Crystal record: Hf2ZrNi (Pnma)

The starting structure is a calculated one from the Alexandria database (agm005700013).

Method
Structure relaxed by r2SCAN in the program VASP. Also run on that structure: BEEF-vdW (VASP). Relaxed separately: PBEsol (VASP) and the machine-learned potential PET-OMat-S.

Computing times, on virtual CPUs of a shared Intel Xeon server
Method | k-points | One run
r2SCAN (VASP) | 6×4×6 | 7.1 min on 16 CPUs
PBEsol (VASP) | 6×4×6 | 6.8 min on 6 CPUs
BEEF-vdW (VASP) | 6×4×6 | 9.7 min on 4 CPUs
PET-OMat-S | n/a | under 1 s on 1 CPU
One run is the wall time to compute the 16-atom cell from scratch, at fixed geometry with those k-points, plus any analysis of its bands, orbitals and charges, which differs between methods.

The properties listed below are for a state with no moment on Ni. BEEF-vdW is a GGA with nonlocal correlation for dispersion forces, fitted with surface chemistry in mind. The density of states is a broadened average over interpolated bands, and can be 20% or more from the value at the Fermi level itself. The k-mesh alone can make changes of about 3% in the density of states, so its trend here is hardly resolved.

Structure
The crystal is orthorhombic, Pnma (No. 62), with a = 5.966 Å, b = 9.083 Å, c = 5.772 Å. Its sites are Ni 4c (0.386, 1/4, 0.392); Zr 4c (0.031, 1/4, 0.663); Hf 8d (0.198, 0.055, 0.144).

Properties
Property | r2SCAN | PBEsol | PET-OMat-S | BEEF-vdW
Formation energy (eV/atom) | −0.237 | −0.235 | −0.238 | n/a
Volume per atom (Å³) | 19.55 | 18.96 | 19.69 | n/a
Bulk modulus (GPa) | n/a | n/a | 106 | n/a
Density of states within 0.4 eV of E_F (states/eV per atom) | 0.93 | 1.04 | n/a | 1.05

It has no band gap in r2SCAN.

Stability
At 0 K, PET-OMat-S finds no imaginary vibration in a supercell of 64 atoms.